Relaxed structures: La5YSb6

One point defect at a time was put into La5YSb6: Sb vacancy (site 1 of 2); Sb interstitial; Cu interstitial. The perfect cell has 36 atoms. Its lattice was held, and the atoms relaxed.

A neutral Sb vacancy (site 1 of 2) in La5YSb6 (C2/m), 36-atom cell, relaxed in r2SCAN:
35
Lattice="-1.3234 -6.9012 -7.5129 -1.3234 6.9012 -7.5129 10.6293 0 -7.5113" pbc="T T T"
Sb 5.283 0 -20.61
Sb 3.986 -2.238 -16.932
Sb 0.068 0 -16.924
Sb 3.986 2.238 -16.932
La 5.316 -4.582 -15.028
La 5.253 0 -14.968
La 5.316 4.582 -15.028
Sb 6.692 -2.254 -13.112
Sb -1.303 -2.246 -13.096
Sb 2.624 0 -13.142
Sb -1.303 2.246 -13.096
Sb 6.692 2.254 -13.112
Y 0.124 0 -11.36
La 7.946 -4.577 -11.286
La 3.991 -2.304 -11.258
Y 7.976 0 -11.264
La 3.991 2.304 -11.258
La 7.946 4.577 -11.286
Sb 9.273 -2.274 -9.424
Sb 1.269 -2.23 -9.441
Sb 5.377 0 -9.416
Sb 1.269 2.23 -9.441
Sb 9.273 2.274 -9.424
La 2.659 -4.56 -7.526
La -1.298 -2.374 -7.478
La 2.659 0 -7.512
La 10.625 0 -7.513
La -1.298 2.374 -7.478
La 2.659 4.56 -7.526
Sb 4.015 -2.254 -5.596
Sb -0.081 0 -5.638
Sb 4.015 2.254 -5.596
La 1.333 -2.285 -3.753
Y 5.311 0 -3.757
La 1.333 2.285 -3.753

A neutral Sb vacancy (site 1 of 2) in La5YSb6 (C2/m), 36-atom cell, relaxed in PBEsol:
35
Lattice="-1.3018 -6.786 -7.3904 -1.3018 6.786 -7.3904 10.4507 0 -7.3878" pbc="T T T"
Sb 5.192 0 -20.281
Sb 3.917 -2.202 -16.657
Sb 3.917 2.202 -16.657
Sb 0.065 0 -16.642
La 5.223 -4.497 -14.784
La 5.223 4.497 -14.784
La 5.169 0 -14.723
Sb 2.645 -4.569 -12.893
Sb -1.282 -2.212 -12.881
Sb 6.579 -2.222 -12.892
Sb 2.587 0 -12.938
Sb -1.282 2.212 -12.881
Sb 6.579 2.222 -12.892
Sb 2.645 4.569 -12.893
Y 0.131 0 -11.183
La 7.81 -4.504 -11.101
La 3.921 -2.262 -11.074
Y 7.84 0 -11.078
La 3.921 2.262 -11.074
La 7.81 4.504 -11.101
Sb 1.246 -2.195 -9.288
Sb 9.116 -2.236 -9.272
Sb 5.284 0 -9.257
Sb 1.246 2.195 -9.288
Sb 9.116 2.236 -9.272
La 2.616 -4.477 -7.401
La -1.277 -2.343 -7.353
La 2.613 0 -7.39
La 10.448 0 -7.389
La -1.277 2.343 -7.353
La 2.616 4.477 -7.401
Sb -0.08 0 -5.549
La 1.312 -2.244 -3.689
Y 5.222 0 -3.694
La 1.312 2.244 -3.689

A neutral Sb interstitial in La5YSb6 (C2/m), 36-atom cell, relaxed in r2SCAN:
37
Lattice="-1.3234 -6.9012 -7.5129 -1.3234 6.9012 -7.5129 10.6293 0 -7.5113" pbc="T T T"
Sb 5.579 0 -20.549
La 6.762 -2.324 -18.731
La 6.762 2.324 -18.731
Y 2.869 0 -18.037
Sb 8.117 0 -16.911
Sb 4.114 -2.375 -16.813
Sb 4.114 2.375 -16.813
La 5.457 -4.618 -15.054
La 5.457 4.618 -15.054
La -2.554 0 -15.04
La 5.449 0 -14.948
Sb 2.614 -4.414 -13.173
Sb 2.661 0 -13.151
Sb 2.614 4.414 -13.173
Sb 6.768 -2.288 -13.111
Sb -1.24 -2.247 -13.122
Sb -1.24 2.247 -13.122
Sb 6.768 2.288 -13.111
La 4.08 -2.263 -11.275
Y 0.06 0 -11.297
Y 8.069 0 -11.316
La 4.08 2.263 -11.275
Sb 5.496 0 -9.552
Sb 1.345 -2.281 -9.489
Sb 1.345 2.281 -9.489
Sb 9.361 -2.221 -9.433
Sb 9.361 2.221 -9.433
La 2.645 0 -7.69
La 2.647 -4.624 -7.564
La 2.647 4.624 -7.564
La -1.255 -2.335 -7.528
La -1.255 2.335 -7.528
Sb 5.269 0 -5.815
Sb 0.03 0 -5.668
La 1.335 -2.3 -3.793
La 1.335 2.3 -3.793
Sb 2.693 0 -1.922

A neutral Sb interstitial in La5YSb6 (C2/m), 36-atom cell, relaxed in PBEsol:
37
Lattice="-1.3018 -6.786 -7.3904 -1.3018 6.786 -7.3904 10.4507 0 -7.3878" pbc="T T T"
Sb 5.478 0 -20.195
La 6.646 -2.294 -18.414
La 6.646 2.294 -18.414
Y 2.772 0 -17.812
Sb 7.976 0 -16.633
Sb 4.033 -2.325 -16.548
Sb 4.033 2.325 -16.548
La 5.382 -4.502 -14.805
La -2.518 0 -14.789
La 5.382 4.502 -14.805
La 5.34 0 -14.717
Sb 2.582 -4.34 -12.928
Sb -1.223 -2.21 -12.903
Sb 6.657 -2.24 -12.89
Sb 2.615 0 -12.933
Sb -1.223 2.21 -12.903
Sb 6.657 2.24 -12.89
Sb 2.582 4.34 -12.928
La 4.018 -2.217 -11.073
Y 0.057 0 -11.107
Y 7.939 0 -11.124
La 4.018 2.217 -11.073
Sb 5.417 0 -9.376
Sb 1.32 -2.253 -9.336
Sb 9.212 -2.18 -9.276
Sb 9.212 2.18 -9.276
Sb 1.32 2.253 -9.336
La 2.589 0 -7.559
La 2.607 -4.549 -7.443
La -1.235 -2.304 -7.406
La -1.235 2.304 -7.406
La 2.607 4.549 -7.443
Sb 5.217 0 -5.819
Sb 0.024 0 -5.583
La 1.31 -2.255 -3.733
La 1.31 2.255 -3.733
Sb 2.619 0 -1.879

A neutral Cu interstitial in La5YSb6 (C2/m), 36-atom cell, relaxed in r2SCAN:
37
Lattice="-1.3234 -6.9012 -7.5129 -1.3234 6.9012 -7.5129 10.6293 0 -7.5113" pbc="T T T"
La 7.988 -0.008 -22.47
Sb 5.275 -0.006 -20.548
La 6.667 -2.298 -18.683
Y 2.671 0.013 -18.709
La 6.742 2.178 -18.741
Sb 3.974 -2.249 -16.854
Sb 0.074 0.01 -16.863
Sb 7.962 -4.632 -16.835
Sb 8.055 -0.033 -16.815
La 1.325 -2.324 -14.974
La 5.322 -4.595 -14.941
La 9.306 -2.338 -14.908
La 5.326 0.012 -14.942
La 9.306 2.32 -14.945
La 5.311 4.569 -14.801
Sb 2.588 0.033 -13.086
Sb -1.25 2.237 -13.058
Sb -1.297 -2.255 -13.046
Sb 6.665 -2.258 -12.964
Sb 6.684 2.25 -13.014
Sb 2.666 4.65 -12.996
La 3.839 -2.288 -11.255
La -0.001 -4.609 -11.202
Y 0.004 -0.006 -11.202
Y 8.05 0.103 -11.226
La 3.985 2.281 -11.182
La -0.01 4.606 -11.188
Cu 6.66 -2.265 -10.275
Sb 5.35 -4.555 -9.39
Sb 9.203 -2.259 -9.36
Sb 5.403 -0.063 -9.36
Sb 1.297 2.243 -9.356
Sb 1.259 -2.253 -9.347
La 2.674 -4.549 -7.464
La 2.652 -0.023 -7.448
Sb 3.997 2.224 -5.555
Sb -0.034 0.003 -5.547

A neutral Cu interstitial in La5YSb6 (C2/m), 36-atom cell, relaxed in PBEsol:
37
Lattice="-1.3018 -6.786 -7.3904 -1.3018 6.786 -7.3904 10.4507 0 -7.3878" pbc="T T T"
La 7.854 -0.007 -22.1
Sb 5.187 -0.005 -20.218
La 6.554 -2.257 -18.378
Y 2.626 0.014 -18.403
La 6.631 2.142 -18.434
Sb 7.831 -4.552 -16.559
Sb 3.906 -2.213 -16.583
Sb 0.071 0.011 -16.583
Sb 7.922 -0.034 -16.534
La 5.23 -4.511 -14.699
La 1.302 -2.293 -14.729
La 9.148 -2.306 -14.66
La 5.235 0.013 -14.7
La 9.149 2.288 -14.697
La 5.218 4.487 -14.561
Sb 2.541 0.036 -12.879
Sb -1.274 -2.219 -12.83
Sb 6.55 -2.222 -12.76
Sb -1.223 2.201 -12.845
Sb 6.571 2.213 -12.799
Sb 2.616 4.573 -12.779
La 3.773 -2.246 -11.072
La -0.002 -4.535 -11.019
Y 0.003 -0.006 -11.019
Y 7.916 0.097 -11.04
La 3.917 2.242 -11.001
La -0.014 4.532 -11
Cu 6.542 -2.236 -10.103
Sb 5.256 -4.487 -9.239
Sb 1.231 -2.216 -9.196
Sb 9.056 -2.223 -9.2
Sb 5.307 -0.054 -9.201
Sb 1.274 2.206 -9.205
La 2.631 -4.463 -7.347
La 2.608 -0.024 -7.33
Sb -0.029 0.002 -5.462
Sb 3.927 2.185 -5.464
